Relaxed structures: Al3NPAs

One point defect at a time was put into Al3NPAs: N vacancy; Al-on-P antisite; As interstitial. The perfect cell has 30 atoms. Its lattice was held, and the atoms relaxed.

A neutral N vacancy in Al3NPAs (Imm2), 30-atom cell, spin-polarized, relaxed in r2SCAN (VASP):
29
Lattice="-3.679 -7.3517 0 7.358 -3.6759 0 -1.8395 5.5138 7.5728" pbc="T T T"
Al -0.001 -0.003 0.162
As 1.858 -7.321 1.291
As 1.82 -3.712 1.291
As -1.84 -3.678 1.415
As 5.434 -3.626 1.593
As 1.922 -0.055 1.593
Al 1.839 -5.516 2.838
Al -1.785 -5.471 2.986
Al 1.649 -2.009 2.973
Al -1.896 -1.886 2.986
Al 5.707 -1.672 2.973
N 3.608 -5.655 3.786
N 0.069 -5.377 3.786
N -0.083 -1.875 3.842
N 0.081 1.869 3.842
Al 3.507 -3.913 4.624
Al -0.001 -0.003 4.648
Al 3.849 0.232 4.624
Al -3.712 -3.705 4.739
Al 0.031 -3.652 4.739
P -1.934 0 5.961
P 1.932 -0.005 5.961
P -1.84 -3.678 6.095
P 1.826 -3.754 6.216
P -1.828 3.749 6.216
Al 1.896 -1.807 7.427
Al -1.897 1.802 7.427
Al -1.887 -1.818 7.463
Al 1.885 1.812 7.463

A neutral N vacancy in Al3NPAs (Imm2), 30-atom cell, spin-polarized, relaxed in PBEsol (VASP):
29
Lattice="-3.6935 -7.376 0 7.387 -3.688 0 -1.8467 5.532 7.5095" pbc="T T T"
Al -0.001 -0.003 0.196
As 1.854 -7.356 1.275
As 1.837 -3.713 1.275
As -1.848 -3.691 1.411
As 5.44 -3.636 1.612
As 1.945 -0.057 1.612
Al 1.846 -5.535 2.815
Al -1.798 -5.48 2.999
Al 1.69 -2.019 2.995
Al -1.897 -1.901 2.999
Al 5.696 -1.674 2.995
N 3.616 -5.675 3.749
N 0.076 -5.394 3.749
N -0.069 -1.886 3.819
N 0.068 1.881 3.819
Al 3.519 -3.907 4.541
Al 3.866 0.213 4.541
Al -0.001 -0.003 4.574
Al -3.738 -3.711 4.691
Al 0.042 -3.67 4.691
P -1.946 0.008 5.879
P 1.944 -0.013 5.879
P -1.848 -3.691 6.03
P 1.848 -3.78 6.163
P -1.85 3.775 6.163
Al -1.907 -1.811 7.383
Al 1.905 -1.814 7.354
Al -1.907 1.809 7.354
Al 1.905 1.805 7.383

A neutral Al-on-P antisite in Al3NPAs (Imm2), 30-atom cell, relaxed in r2SCAN (VASP):
30
Lattice="-3.679 -7.3517 0 7.358 -3.6759 0 -1.8395 5.5138 7.5728" pbc="T T T"
Al 3.724 -10.778 0.037
Al -0.045 -3.925 0.037
As 1.839 -7.352 1.419
As 1.851 -3.715 1.44
As 5.507 -3.636 1.44
As -1.799 -7.335 1.527
As -1.88 -3.693 1.527
Al -1.839 -5.514 3.042
Al 1.842 -5.51 2.99
Al 1.81 -1.881 2.955
Al -1.81 -1.794 2.955
Al 5.516 -1.842 2.99
N 3.695 -5.476 3.776
N 0.009 -5.442 3.823
N 3.663 -1.876 3.776
N 0 -1.838 3.838
N -0.009 1.766 3.823
Al -3.798 -3.672 4.401
Al 3.798 -0.004 4.401
Al 3.679 -3.676 4.649
Al -0.07 -3.657 4.697
Al 0.07 -0.019 4.697
P -2.076 -3.714 6.049
P 2.076 0.038 6.049
P 1.811 -3.551 6.076
P -1.811 -0.125 6.076
Al -1.839 3.676 6.39
Al -1.871 -1.924 7.506
Al 1.871 -1.752 7.506
Al 1.839 1.838 7.486

A neutral Al-on-P antisite in Al3NPAs (Imm2), 30-atom cell, relaxed in PBEsol (VASP):
30
Lattice="-3.6935 -7.376 0 7.387 -3.688 0 -1.8467 5.532 7.5095" pbc="T T T"
Al 3.777 -10.796 0.033
Al -0.084 -3.956 0.033
As 1.847 -7.376 1.43
As 1.846 -3.705 1.403
As 5.541 -3.671 1.403
As -1.79 -7.354 1.55
As -1.903 -3.71 1.55
Al 1.845 -5.496 2.974
Al 1.818 -1.895 2.965
Al 5.542 -1.88 2.974
Al -1.818 -1.793 2.965
Al -1.847 -5.532 3.084
N 3.701 -5.483 3.738
N 3.686 -1.893 3.738
N 0.024 -5.447 3.805
N 0 -1.844 3.818
N -0.024 1.759 3.805
Al -3.83 -3.68 4.321
Al 3.83 -0.008 4.321
Al 3.693 -3.688 4.59
Al -0.073 -3.663 4.653
Al 0.073 -0.025 4.653
P -2.102 -3.728 5.968
P 1.822 -3.543 6.017
P -1.822 -0.145 6.017
P 2.102 0.04 5.968
Al -1.847 3.688 6.336
Al -1.876 -1.951 7.446
Al 1.876 -1.737 7.446
Al 1.847 1.844 7.398

A neutral As interstitial in Al3NPAs (Imm2), 30-atom cell, spin-polarized, relaxed in r2SCAN (VASP):
31
Lattice="-3.679 -7.3517 0 7.358 -3.6759 0 -1.8395 5.5138 7.5728" pbc="T T T"
Al 0.063 -0.051 0.159
As 1.688 -3.745 1.234
As 1.909 -7.285 1.307
As -1.831 -3.65 1.433
As 5.462 -3.759 1.478
As 1.961 -0.025 1.587
Al 6.179 -1.828 2.611
Al 1.453 -2.004 2.818
Al 1.845 -5.482 2.854
Al -1.649 -5.445 2.96
Al -1.945 -1.87 3.024
N 3.588 -5.707 3.804
N 0.104 -5.201 3.831
N 2.878 -2.649 3.779
N -0.149 -1.813 3.847
N 0.269 1.836 3.805
As 4.182 -1.4 3.854
Al -3.677 -3.761 4.697
Al 0.017 0.013 4.66
Al 3.464 -4.073 4.784
Al 0.039 -3.515 4.799
Al 3.752 0.658 4.963
P -1.925 -0.046 5.968
P -1.851 -3.656 6.106
P 1.845 0.076 6.081
P -1.755 3.752 6.199
P 1.774 -3.766 6.327
Al 1.933 -1.774 7.444
Al -1.978 1.781 7.355
Al -1.846 -1.827 7.488
Al 1.792 1.888 7.522

A neutral As interstitial in Al3NPAs (Imm2), 30-atom cell, spin-polarized, relaxed in PBEsol (VASP):
31
Lattice="-3.6935 -7.376 0 7.387 -3.688 0 -1.8467 5.532 7.5095" pbc="T T T"
Al 0.05 -0.104 0.176
As 1.709 -3.742 1.23
As 1.902 -7.284 1.292
As 5.467 -3.808 1.482
As -1.852 -3.656 1.472
As 1.972 -0.021 1.59
Al 6.297 -1.853 2.52
Al 1.446 -2.004 2.832
Al 1.858 -5.482 2.858
Al -1.631 -5.467 2.981
Al -1.966 -1.873 3.079
As 4.168 -1.321 3.5
N 3.583 -5.712 3.796
N 0.127 -5.205 3.81
N 2.883 -2.579 3.847
N -0.158 -1.818 3.847
N 0.292 1.821 3.789
Al -3.727 -3.792 4.626
Al 0.026 0.013 4.61
Al 3.468 -4.059 4.765
Al 0.041 -3.527 4.777
Al 3.8 0.632 4.89
P -1.928 -0.03 5.896
P -1.885 -3.671 6.032
P 1.88 0.05 6.003
P -1.767 3.72 6.147
P 1.764 -3.804 6.312
Al -2.006 1.767 7.324
Al -1.873 -1.825 7.398
Al 1.955 -1.787 7.387
Al 1.809 1.881 7.433
